Relaxed structures: TiWC2

Films of TiWC2 with (11-20) faces were cut to different thicknesses. Each has the bulk's composition, and bare surfaces. Indices refer to the conventional cell of the ordered crystal (R-3m). On the cubic axes of the simpler crystal in which Ti and W aren't told apart, (11-20) is of the type {110}. The in-plane lattice was held at the bulk's, and all atoms relaxed.

The (11-20) surface of TiWC2 (R-3m), 4.5 Å film, relaxed in LDA:
12
Lattice="5.2599 -0.0005 0 -1.7381 4.9408 0 0 0 16.0236" pbc="T T F"
C 0.937 1.197 6.473
C 2.585 3.744 6.473
Ti -0.869 2.47 6.622
W 2.63 0 6.69
Ti 0 0 8.012
C 3.525 1.245 8.012
W 1.761 2.47 8.012
C -0.003 3.696 8.012
W 2.63 0 9.334
Ti -0.869 2.47 9.401
C 0.937 1.197 9.551
C 2.585 3.744 9.551

The (11-20) surface of TiWC2 (R-3m), 6.0 Å film, relaxed in LDA:
16
Lattice="5.2599 -0.0005 0 -1.7381 4.9408 0 0 0 17.5354" pbc="T T F"
C 0.957 1.172 6.475
C 2.565 3.768 6.475
Ti -0.869 2.47 6.637
W 2.63 0 6.741
W 1.761 2.47 7.913
Ti 0 0 7.96
C 3.527 1.252 7.997
C -0.005 3.688 7.997
C 0.864 1.218 9.539
C 2.658 3.723 9.539
W 2.63 0 9.623
Ti -0.869 2.47 9.575
W 1.761 2.47 10.795
Ti 0 0 10.899
C 3.434 1.298 11.06
C 0.088 3.642 11.06

The (11-20) surface of TiWC2 (R-3m), 7.6 Å film, relaxed in LDA:
20
Lattice="5.2599 -0.0005 0 -1.7381 4.9408 0 0 0 19.0472" pbc="T T F"
C 0.955 1.175 6.459
C 2.567 3.766 6.459
Ti -0.869 2.47 6.641
W 2.63 0 6.727
W 1.761 2.47 7.907
Ti 0 0 7.982
C 3.528 1.245 8
C -0.006 3.695 8
W 2.63 0 9.524
C 0.879 1.248 9.524
Ti -0.869 2.47 9.524
C 2.643 3.692 9.524
C 3.528 1.245 11.047
C -0.006 3.695 11.047
Ti 0 0 11.065
W 1.761 2.47 11.14
W 2.63 0 12.32
Ti -0.869 2.47 12.407
C 0.955 1.175 12.588
C 2.567 3.766 12.588

The (11-20) surface of TiWC2 (R-3m), 9.1 Å film, relaxed in LDA:
24
Lattice="5.2599 -0.0005 0 -1.7381 4.9408 0 0 0 20.5591" pbc="T T F"
C 0.964 1.171 6.445
C 2.558 3.769 6.445
Ti -0.869 2.47 6.623
W 2.63 0 6.729
W 1.761 2.47 7.905
Ti 0 0 7.988
C 3.536 1.26 7.997
C -0.014 3.681 7.997
W 2.63 0 9.496
C 0.879 1.248 9.517
Ti -0.869 2.47 9.521
C 2.643 3.693 9.517
Ti 0 0 11.038
C 3.512 1.222 11.042
C 0.01 3.718 11.042
W 1.761 2.47 11.063
C 0.855 1.21 12.562
Ti -0.869 2.47 12.571
C 2.667 3.73 12.562
W 2.63 0 12.654
W 1.761 2.47 13.83
Ti 0 0 13.936
C 3.427 1.299 14.114
C 0.094 3.642 14.114
